Relaxed structures: BaSrTiS4

In BaSrTiS4, a fraction x of the S atoms was replaced by Se. Every composition used one cell of 14 atoms with 8 of these sites, and the atoms and the lattice relaxed.

BaSrTiS4 (P21/m), relaxed in r2SCAN+SOC:
{"group": "P2_1/m", "cell": {"a": 6.869, "b": 6.786, "c": 8.665, "beta": 108.31}, "sites": [["Ba", "2e", 0.2246, 0.75, 0.4306], ["S", "2e", 0.0785, 0.25, 0.3585], ["S", "2e", 0.0944, 0.25, 0.9285], ["S", "4f", 0.4972, 0.5037, 0.2488], ["Sr", "2e", 0.2812, 0.75, 0.9513], ["Ti", "2e", 0.2758, 0.25, 0.1924]]}

BaSrTiSeS3 (P21), relaxed in PBEsol (doubtful: two programs disagree under PBEsol):
{"group": "P2_1", "cell": {"a": 6.757, "b": 6.726, "c": 8.705, "beta": 108.76}, "sites": [["Ba", "2a", 0.2102, 0.7481, 0.4249], ["S", "2a", 0.0768, 0.2461, 0.357], ["S", "2a", 0.0988, 0.2442, 0.9323], ["S", "2a", 0.4944, 0.4944, 0.7459], ["Se", "2a", 0.4816, 0.0157, 0.74], ["Sr", "2a", 0.2792, 0.7557, 0.9529], ["Ti", "2a", 0.2799, 0.2458, 0.1962]]}

BaSrTiSeS3 (P21), relaxed in r2SCAN (doubtful: two programs disagree under PBEsol):
{"group": "P2_1", "cell": {"a": 6.898, "b": 6.933, "c": 8.75, "beta": 108.37}, "sites": [["Ba", "2a", 0.2127, 0.7425, 0.4241], ["S", "2a", 0.0764, 0.2522, 0.3565], ["S", "2a", 0.0929, 0.2856, 0.9341], ["S", "2a", 0.4844, 0.992, 0.2403], ["Se", "2a", 0.4811, 0.0026, 0.7381], ["Sr", "2a", 0.2798, 0.7271, 0.9506], ["Ti", "2a", 0.2747, 0.2479, 0.1939]]}

Ba2Sr2Ti2Se5S3 (P1), relaxed in PBEsol:
14
Lattice="6.9225 -0.0961 -0.0481 -0.0946 6.7945 -0.0326 -2.7756 -0.0016 8.3383" pbc="T T T"
Sr 4.829 1.82 0.36
S 6.051 4.803 0.517
Ti 1.395 1.641 1.595
S 2.77 -0.047 2.044
Se 2.803 3.484 2.089
Se -0.47 1.645 3.07
Ba 0.32 5.068 3.534
Ba 3.665 1.638 4.688
Se 4.501 4.994 5.189
S 1.296 3.33 6.203
Se 1.322 0.033 6.284
Ti 2.676 4.997 6.714
Se -1.899 1.603 7.65
Sr -0.798 5.076 7.899

Ba2Sr2Ti2Se5S3 (P1), relaxed in r2SCAN:
14
Lattice="7.0653 -0.0784 -0.0246 -0.0767 6.9818 -0.0262 -2.8041 -0.0012 8.4032" pbc="T T T"
Sr 4.932 1.913 0.383
S 6.216 4.921 0.533
Ti 1.411 1.686 1.606
S 2.797 -0.003 2.071
Se 2.814 3.559 2.074
Se -0.472 1.687 3.076
Ba 0.357 5.225 3.581
Ba 3.763 1.71 4.737
Se 4.636 5.123 5.274
S 1.389 3.475 6.287
Se 1.437 0.022 6.379
Ti 2.792 5.138 6.796
Se -1.939 1.59 7.727
Sr -0.766 5.286 7.968

Ba2Sr2Ti2Se5S3 (P1), relaxed in r2SCAN+SOC:
14
Lattice="7.065 -0.0792 -0.0244 -0.0775 6.9815 -0.0265 -2.8039 -0.0012 8.4025" pbc="T T T"
Sr 4.932 1.915 0.383
S 6.216 4.918 0.534
Ti 1.411 1.686 1.605
S 2.797 -0.003 2.071
Se 2.813 3.558 2.074
Se -0.472 1.686 3.076
Ba 0.357 5.225 3.581
Ba 3.763 1.71 4.736
Se 4.635 5.122 5.274
S 1.388 3.475 6.286
Se 1.438 0.022 6.379
Ti 2.792 5.137 6.796
Se -1.939 1.589 7.726
Sr -0.767 5.286 7.968

Ba2Sr2Ti2Se7S (P1), relaxed in PBEsol:
14
Lattice="6.956 -0.0296 -0.0229 -0.0292 6.8286 -0.0071 -2.7589 0.0032 8.4282" pbc="T T T"
Sr 4.875 1.768 0.422
Se 6.024 5.054 0.648
Ti 1.429 1.712 1.62
S 2.773 3.429 2.083
Se 2.852 6.732 2.1
Se -0.432 1.706 3.097
Ba 0.425 5.096 3.611
Ba 3.771 1.724 4.754
Se 4.628 5.109 5.307
Se 1.332 0.074 6.31
Se 1.317 3.325 6.262
Ti 2.765 5.118 6.78
Se -1.876 1.73 7.763
Sr -0.709 5.039 8.03

Ba2Sr2Ti2Se7S (P1), relaxed in r2SCAN:
14
Lattice="7.1058 -0.0812 0.0084 -0.0798 7.0251 -0.0275 -2.7802 -0.0015 8.4825" pbc="T T T"
Sr 4.963 1.83 0.447
Se 6.15 5.122 0.656
Ti 1.43 1.752 1.622
S 2.781 3.477 2.091
Se 2.806 6.946 2.058
Se -0.45 1.754 3.094
Ba 0.419 5.222 3.638
Ba 3.855 1.732 4.796
Se 4.719 5.206 5.374
Se 1.395 3.413 6.317
Se 1.454 0.001 6.416
Ti 2.841 5.221 6.844
Se -1.923 1.809 7.821
Sr -0.72 5.11 8.068

BaSrTiSe4 (P21/m), relaxed in r2SCAN+SOC:
{"group": "P2_1/m", "cell": {"a": 7.127, "b": 7.069, "c": 8.969, "beta": 108.15}, "sites": [["Ba", "2e", 0.2303, 0.75, 0.4313], ["Se", "2e", 0.0802, 0.25, 0.3642], ["Se", "2e", 0.0939, 0.25, 0.9236], ["Se", "4f", 0.4965, 0.0064, 0.7503], ["Sr", "2e", 0.278, 0.75, 0.9501], ["Ti", "2e", 0.2769, 0.25, 0.1922]]}
